W4C3Si5 (Cm)

This crystal was built from W4Ge3Si5 (Cm; itself made from WSi2 by substitution) by replacing Ge by C.

VASP relaxed the cell in PBE, with PBE PAW potentials (C, Si, W_sv), a 520 eV cutoff, Gaussian smearing of 0.1 eV. A copy was also relaxed with the machine-learned potential PET-MAD-S 1.6.

Computing times, on virtual CPUs of a shared server
Method | k-points | One run
PBE (VASP) | 8×8×3 | 3.2 min on 2 CPUs
PET-MAD-S 1.6 | n/a | 1.1 s on 1 CPU
One run is the wall time to compute the 12-atom cell from scratch, at fixed geometry with those k-points, plus any analysis of its bands, orbitals and charges, which differs between methods.

A machine-learned potential finds that this structure, once disturbed, distorts and gains at least 65 meV per atom. The density of states is a broadened average over interpolated bands, and can be 20% or more from the value at the Fermi level itself. The formation energy's elemental references include diamond-cubic C.

data_W4C3Si5
_symmetry_space_group_name_H-M 'Cm'
_symmetry_Int_Tables_number 8
_cell_length_a 7.901
_cell_length_b 4.531
_cell_length_c 8.327
_cell_angle_alpha 90
_cell_angle_beta 94.98
_cell_angle_gamma 90
loop_
_atom_site_label
_atom_site_fract_x
_atom_site_fract_y
_atom_site_fract_z
Si1 0.6694 0 0.9794
Si2 0.336 0 0.9974
Si3 0.1916 0 0.2507
Si4 0.8543 0 0.2833
Si5 0.7901 0 0.6981
C1 0.6136 0 0.5362
C2 0.3275 0 0.4613
C3 0.1658 0 0.7753
W1 0.009 0 0.9847
W2 0.5199 0 0.2838
W3 0.0869 0 0.5288
W4 0.436 0 0.721

Method | Formation energy (eV/atom) | Volume per atom (Å³) | Density of states within 0.4 eV of E_F (states/eV per atom)
PBE | 0.371 | 12.37 | 0.29
PET-MAD-S 1.6 | 0.389 | 12.05 | n/a

It has no band gap in PBE, and the states at the Fermi level are mainly W d.

At 0 K, PET-MAD-S 1.6 finds it unstable, with imaginary vibration at the zone centre (down to 196i cm⁻¹). In PBE it is unstable against its elements.